Relaxed structures: YAgTe2O8

In YAgTe2O8, one Te atom in 8 (site 1 of 2) was replaced by V, Se or Nb. All runs used one cell of 48 atoms, in which the atoms and the lattice relaxed.

YAgTe2O8 (I-4), relaxed in r2SCAN (our DFT code):
{"group": "I-4", "cell": {"a": 5.269, "c": 11.384}, "sites": [["Ag", "2a", 0, 0, 0], ["O", "8g", 0.1567, 0.2463, 0.4114], ["O", "8g", 0.178, 0.7421, 0.831], ["Te", "2b", 0, 0, 0.5], ["Te", "2d", 0, 0.5, 0.75], ["Y", "2c", 0, 0.5, 0.25]]}

YAgTe2O8 (I-4), relaxed in PBEsol (our DFT code):
{"group": "I-4", "cell": {"a": 5.247, "c": 11.225}, "sites": [["Ag", "2a", 0, 0, 0], ["O", "8g", 0.1649, 0.2486, 0.4105], ["O", "8g", 0.1842, 0.7411, 0.8339], ["Te", "2b", 0, 0, 0.5], ["Te", "2d", 0, 0.5, 0.75], ["Y", "2c", 0, 0.5, 0.25]]}

YAgTe2O8 (I-4), relaxed in SG4 (VASP):
{"group": "I-4", "cell": {"a": 5.252, "c": 11.201}, "sites": [["Ag", "2a", 0, 0, 0], ["O", "8g", 0.1663, 0.2484, 0.4101], ["O", "8g", 0.1857, 0.7403, 0.8345], ["Te", "2b", 0, 0, 0.5], ["Te", "2d", 0, 0.5, 0.75], ["Y", "2c", 0, 0.5, 0.25]]}

YAgTe2O8 (I-4), relaxed in r2SCAN+D3(BJ)-ATM (our DFT code):
{"group": "I-4", "cell": {"a": 5.255, "c": 11.33}, "sites": [["Ag", "2a", 0, 0, 0], ["O", "8g", 0.158, 0.2463, 0.4111], ["O", "8g", 0.1786, 0.742, 0.8316], ["Te", "2b", 0, 0, 0.5], ["Te", "2d", 0, 0.5, 0.75], ["Y", "2c", 0, 0.5, 0.25]]}

YAgTe2O8 (I-4), relaxed in HSE06 (our DFT code):
{"group": "I-4", "cell": {"a": 5.277, "c": 11.437}, "sites": [["Ag", "2a", 0, 0, 0], ["O", "8g", 0.1527, 0.2437, 0.4113], ["O", "8g", 0.1784, 0.7396, 0.8294], ["Te", "2b", 0, 0, 0.5], ["Te", "2d", 0, 0.5, 0.75], ["Y", "2c", 0, 0.5, 0.25]]}

V substituting for Te (site 1 of 2) in YAgTe2O8 (I-4), 1 in 8, spin-polarized, relaxed in r2SCAN (our DFT code):
{"group": "I-4", "cell": {"a": 7.397, "c": 22.681}, "sites": [["Ag", "4e", 0, 0, 0.2488], ["Ag", "4f", 0, 0.5, 0.0042], ["O", "8g", 0.0342, 0.2961, 0.5841], ["O", "8g", 0.0358, 0.1893, 0.456], ["O", "8g", 0.0383, 0.7833, 0.8353], ["O", "8g", 0.0404, 0.2792, 0.0832], ["O", "8g", 0.0437, 0.7828, 0.3349], ["O", "8g", 0.0441, 0.7049, 0.7063], ["O", "8g", 0.0444, 0.2052, 0.9567], ["O", "8g", 0.0484, 0.7027, 0.2059], ["Te", "2a", 0, 0, 0], ["Te", "2c", 0, 0.5, 0.25], ["Te", "2d", 0, 0.5, 0.75], ["Te", "8g", 0.2455, 0.2529, 0.6228], ["V", "2b", 0, 0, 0.5], ["Y", "8g", 0.2444, 0.2483, 0.3768]]}

V substituting for Te (site 1 of 2) in YAgTe2O8 (I-4), 1 in 8, spin-polarized, relaxed in PBEsol (our DFT code):
{"group": "I-4", "cell": {"a": 7.366, "c": 22.376}, "sites": [["Ag", "4e", 0, 0, 0.2481], ["Ag", "4f", 0, 0.5, 0.0041], ["O", "8g", 0.0271, 0.1907, 0.4547], ["O", "8g", 0.0286, 0.2954, 0.5826], ["O", "8g", 0.037, 0.276, 0.0816], ["O", "8g", 0.0393, 0.7783, 0.8346], ["O", "8g", 0.0411, 0.2101, 0.9562], ["O", "8g", 0.0412, 0.7786, 0.3336], ["O", "8g", 0.0446, 0.7103, 0.7064], ["O", "8g", 0.0473, 0.7081, 0.2059], ["Te", "2a", 0, 0, 0], ["Te", "2c", 0, 0.5, 0.25], ["Te", "2d", 0, 0.5, 0.75], ["Te", "8g", 0.2436, 0.2505, 0.6213], ["V", "2b", 0, 0, 0.5], ["Y", "8g", 0.2461, 0.2495, 0.3761]]}

V substituting for Te (site 1 of 2) in YAgTe2O8 (I-4), 1 in 8, spin-polarized, relaxed in r2SCAN+D3(BJ)-ATM (our DFT code) (doubtful):
{"group": "I-4", "cell": {"a": 7.378, "c": 22.571}, "sites": [["Ag", "4e", 0, 0, 0.2488], ["Ag", "4f", 0, 0.5, 0.0042], ["O", "8g", 0.0333, 0.2959, 0.5838], ["O", "8g", 0.0337, 0.19, 0.4558], ["O", "8g", 0.0387, 0.7823, 0.8351], ["O", "8g", 0.0399, 0.2784, 0.0829], ["O", "8g", 0.0435, 0.7822, 0.3346], ["O", "8g", 0.0437, 0.206, 0.9566], ["O", "8g", 0.0441, 0.7057, 0.7063], ["O", "8g", 0.0481, 0.7035, 0.2059], ["Te", "2a", 0, 0, 0], ["Te", "2c", 0, 0.5, 0.25], ["Te", "2d", 0, 0.5, 0.75], ["Te", "8g", 0.2451, 0.2526, 0.6225], ["V", "2b", 0, 0, 0.5], ["Y", "8g", 0.2447, 0.2485, 0.3767]]}

Se substituting for Te (site 1 of 2) in YAgTe2O8 (I-4), 1 in 8, relaxed in r2SCAN (our DFT code):
{"group": "I-4", "cell": {"a": 7.424, "c": 22.814}, "sites": [["Ag", "4e", 0, 0, 0.2505], ["Ag", "4f", 0, 0.5, 0.0004], ["O", "8g", 0.0371, 0.2953, 0.586], ["O", "8g", 0.0376, 0.1814, 0.4591], ["O", "8g", 0.038, 0.787, 0.8345], ["O", "8g", 0.0406, 0.7839, 0.3366], ["O", "8g", 0.0411, 0.2842, 0.0835], ["O", "8g", 0.0444, 0.7023, 0.7059], ["O", "8g", 0.0461, 0.2018, 0.9558], ["O", "8g", 0.0465, 0.7011, 0.2056], ["Se", "2b", 0, 0, 0.5], ["Te", "2a", 0, 0, 0], ["Te", "2c", 0, 0.5, 0.25], ["Te", "2d", 0, 0.5, 0.75], ["Te", "8g", 0.2465, 0.7488, 0.8758], ["Y", "8g", 0.248, 0.7505, 0.6245]]}

Se substituting for Te (site 1 of 2) in YAgTe2O8 (I-4), 1 in 8, relaxed in PBEsol (our DFT code):
{"group": "I-4", "cell": {"a": 7.395, "c": 22.508}, "sites": [["Ag", "4e", 0, 0, 0.2508], ["Ag", "4f", 0, 0.5, 0.0006], ["O", "8g", 0.0341, 0.7849, 0.8329], ["O", "8g", 0.0352, 0.2943, 0.5848], ["O", "8g", 0.0358, 0.1848, 0.4584], ["O", "8g", 0.0386, 0.2814, 0.082], ["O", "8g", 0.039, 0.7801, 0.3353], ["O", "8g", 0.0406, 0.7075, 0.7054], ["O", "8g", 0.043, 0.2068, 0.9553], ["O", "8g", 0.0444, 0.7061, 0.2053], ["Se", "2b", 0, 0, 0.5], ["Te", "2a", 0, 0, 0], ["Te", "2c", 0, 0.5, 0.25], ["Te", "2d", 0, 0.5, 0.75], ["Te", "8g", 0.2449, 0.7491, 0.8756], ["Y", "8g", 0.2476, 0.7513, 0.6245]]}

Se substituting for Te (site 1 of 2) in YAgTe2O8 (I-4), 1 in 8, relaxed in SG4 (VASP):
{"group": "I-4", "cell": {"a": 7.402, "c": 22.479}, "sites": [["Ag", "4e", 0, 0, 0.251], ["Ag", "4f", 0, 0.5, 0.0006], ["O", "8g", 0.0334, 0.7842, 0.8325], ["O", "8g", 0.0349, 0.2939, 0.5847], ["O", "8g", 0.0354, 0.1855, 0.4583], ["O", "8g", 0.0383, 0.2803, 0.0819], ["O", "8g", 0.0388, 0.7789, 0.3351], ["O", "8g", 0.0394, 0.7081, 0.7052], ["O", "8g", 0.0422, 0.2072, 0.9551], ["O", "8g", 0.0439, 0.7067, 0.2051], ["Se", "2b", 0, 0, 0.5], ["Te", "2a", 0, 0, 0], ["Te", "2c", 0, 0.5, 0.25], ["Te", "2d", 0, 0.5, 0.75], ["Te", "8g", 0.2445, 0.7492, 0.8755], ["Y", "8g", 0.2475, 0.7513, 0.6245]]}

Se substituting for Te (site 1 of 2) in YAgTe2O8 (I-4), 1 in 8, relaxed in r2SCAN+D3(BJ)-ATM (our DFT code):
{"group": "I-4", "cell": {"a": 7.405, "c": 22.703}, "sites": [["Ag", "4e", 0, 0, 0.2506], ["Ag", "4f", 0, 0.5, 0.0005], ["O", "8g", 0.037, 0.2952, 0.5857], ["O", "8g", 0.0373, 0.7868, 0.8342], ["O", "8g", 0.0375, 0.1819, 0.4589], ["O", "8g", 0.0406, 0.7835, 0.3363], ["O", "8g", 0.041, 0.2838, 0.0832], ["O", "8g", 0.0435, 0.7029, 0.7057], ["O", "8g", 0.0456, 0.2024, 0.9557], ["O", "8g", 0.0461, 0.7017, 0.2054], ["Se", "2b", 0, 0, 0.5], ["Te", "2a", 0, 0, 0], ["Te", "2c", 0, 0.5, 0.25], ["Te", "2d", 0, 0.5, 0.75], ["Te", "8g", 0.2461, 0.7488, 0.8757], ["Y", "8g", 0.248, 0.7509, 0.6244]]}

Se substituting for Te (site 1 of 2) in YAgTe2O8 (I-4), 1 in 8, relaxed in HSE06 (our DFT code):
{"group": "I-4", "cell": {"a": 7.433, "c": 22.95}, "sites": [["Ag", "4e", 0, 0, 0.2505], ["Ag", "4f", 0, 0.5, 0.0003], ["O", "8g", 0.0375, 0.2935, 0.587], ["O", "8g", 0.0378, 0.1791, 0.4592], ["O", "8g", 0.0398, 0.7853, 0.8354], ["O", "8g", 0.0411, 0.7827, 0.3375], ["O", "8g", 0.0421, 0.2823, 0.0843], ["O", "8g", 0.0457, 0.6989, 0.7059], ["O", "8g", 0.0466, 0.1986, 0.9558], ["O", "8g", 0.047, 0.6979, 0.2056], ["Se", "2b", 0, 0, 0.5], ["Te", "2a", 0, 0, 0], ["Te", "2c", 0, 0.5, 0.25], ["Te", "2d", 0, 0.5, 0.75], ["Te", "8g", 0.2471, 0.7487, 0.8759], ["Y", "8g", 0.2481, 0.7496, 0.6247]]}

Nb substituting for Te (site 1 of 2) in YAgTe2O8 (I-4), 1 in 8, spin-polarized, relaxed in r2SCAN (our DFT code) (doubtful):
{"group": "I-4", "cell": {"a": 7.392, "c": 22.73}, "sites": [["Ag", "4e", 0, 0, 0.2472], ["Ag", "4f", 0, 0.5, 0.0022], ["Nb", "2b", 0, 0, 0.5], ["O", "8g", 0.0016, 0.2072, 0.4514], ["O", "8g", 0.0183, 0.2778, 0.5809], ["O", "8g", 0.0324, 0.7837, 0.3345], ["O", "8g", 0.0334, 0.2756, 0.0831], ["O", "8g", 0.0424, 0.7064, 0.207], ["O", "8g", 0.0425, 0.2081, 0.9578], ["O", "8g", 0.0632, 0.7042, 0.7088], ["O", "8g", 0.0639, 0.7638, 0.8404], ["Te", "2a", 0, 0, 0], ["Te", "2c", 0, 0.5, 0.25], ["Te", "2d", 0, 0.5, 0.75], ["Te", "8g", 0.2259, 0.7615, 0.3843], ["Y", "8g", 0.2343, 0.2429, 0.872]]}

Nb substituting for Te (site 1 of 2) in YAgTe2O8 (I-4), 1 in 8, spin-polarized, relaxed in PBEsol (our DFT code):
{"group": "I-4", "cell": {"a": 7.37, "c": 22.411}, "sites": [["Ag", "4e", 0, 0, 0.2468], ["Ag", "4f", 0, 0.5, 0.0023], ["Nb", "2b", 0, 0, 0.5], ["O", "8g", 0.0053, 0.2083, 0.4507], ["O", "8g", 0.0181, 0.2757, 0.5793], ["O", "8g", 0.0315, 0.2707, 0.082], ["O", "8g", 0.0323, 0.7794, 0.3327], ["O", "8g", 0.0401, 0.2125, 0.9572], ["O", "8g", 0.0412, 0.7106, 0.2065], ["O", "8g", 0.0591, 0.7605, 0.8386], ["O", "8g", 0.0602, 0.7095, 0.7085], ["Te", "2a", 0, 0, 0], ["Te", "2c", 0, 0.5, 0.25], ["Te", "2d", 0, 0.5, 0.75], ["Te", "8g", 0.2286, 0.7606, 0.3837], ["Y", "8g", 0.2373, 0.2441, 0.8725]]}

Nb substituting for Te (site 1 of 2) in YAgTe2O8 (I-4), 1 in 8, spin-polarized, relaxed in r2SCAN+D3(BJ)-ATM (our DFT code):
{"group": "I-4", "cell": {"a": 7.376, "c": 22.61}, "sites": [["Ag", "4e", 0, 0, 0.2469], ["Ag", "4f", 0, 0.5, 0.0022], ["Nb", "2b", 0, 0, 0.5], ["O", "8g", 0.0028, 0.2072, 0.4512], ["O", "8g", 0.0188, 0.2776, 0.5805], ["O", "8g", 0.0326, 0.7835, 0.334], ["O", "8g", 0.0332, 0.2746, 0.083], ["O", "8g", 0.042, 0.7065, 0.2068], ["O", "8g", 0.0421, 0.2085, 0.9576], ["O", "8g", 0.0622, 0.705, 0.7087], ["O", "8g", 0.0633, 0.7635, 0.8399], ["Te", "2a", 0, 0, 0], ["Te", "2c", 0, 0.5, 0.25], ["Te", "2d", 0, 0.5, 0.75], ["Te", "8g", 0.2264, 0.7613, 0.3841], ["Y", "8g", 0.235, 0.2432, 0.8721]]}
